Crystal record: Mg2SnGeO4 (Pm)

Mg2SnGeO4 was derived from MgSnO2 (P21/m; itself made from SnO by substitution) by replacing 50% of the Sn by Ge in an ordered pattern.

VASP relaxed the cell in PBE, with PBE PAW potentials (O, Mg, Ge_d, Sn_d), a 520 eV cutoff, Gaussian smearing of 0.02 eV. That geometry also served for the hybrid HSE06@PBE (GPAW). A copy was also relaxed with the machine-learned potential SevenNet-l3i5.

Computing times, on virtual CPUs of a shared server
Method | k-points | One run
PBE (VASP) | 5×7×3 | not given
r2SCAN (GPAW) | 5×7×3 | 9.5 min on 6 CPUs
HSE06@PBE (GPAW) | 3×4×2 | 3 min on 2 CPUs
SevenNet-l3i5 | n/a | under 1 s on 1 CPU
One run is the wall time to compute the 8-atom cell from scratch, at fixed geometry with those k-points, plus any analysis of its bands, orbitals and charges, which differs between methods.

A machine-learned potential finds that this structure, once disturbed, distorts and gains at least 70 meV per atom. The HSE06@PBE k-mesh misses a band edge, which was reached by a step of 0.31 eV along the PBE bands.

The crystal is monoclinic (Pm). Its primitive cell in JSON:
{"lattice_angstrom": [[-1.0257, 0.0, -4.8306], [0.0, -3.4432, 0.0], [-6.4698, 0.0, 4.8118]], "species": ["O", "O", "O", "O", "Mg", "Mg", "Ge", "Sn"], "fractional": [[0.0127, 0.25, 0.8756], [0.8952, 0.75, 0.6044], [0.1114, 0.25, 0.4105], [0.9603, 0.75, 0.1153], [0.1255, 0.25, 0.66], [0.8836, 0.75, 0.3467], [0.7632, 0.75, 0.7994], [0.2482, 0.25, 0.1881]]}

Method | Band gap (eV) | Formation energy (eV/atom) | Volume per atom (Å³) | Mean static permittivity
PBE | 1.71 | −1.775 | 15.58 | 11.9
HSE06@PBE | 2.60 | n/a | n/a | n/a
SevenNet-l3i5 | n/a | −1.755 | 15.91 | n/a

In PBE the gap is indirect; the conduction edge is mainly O p and Sn p.

At 0 K, PBE finds it unstable against strain.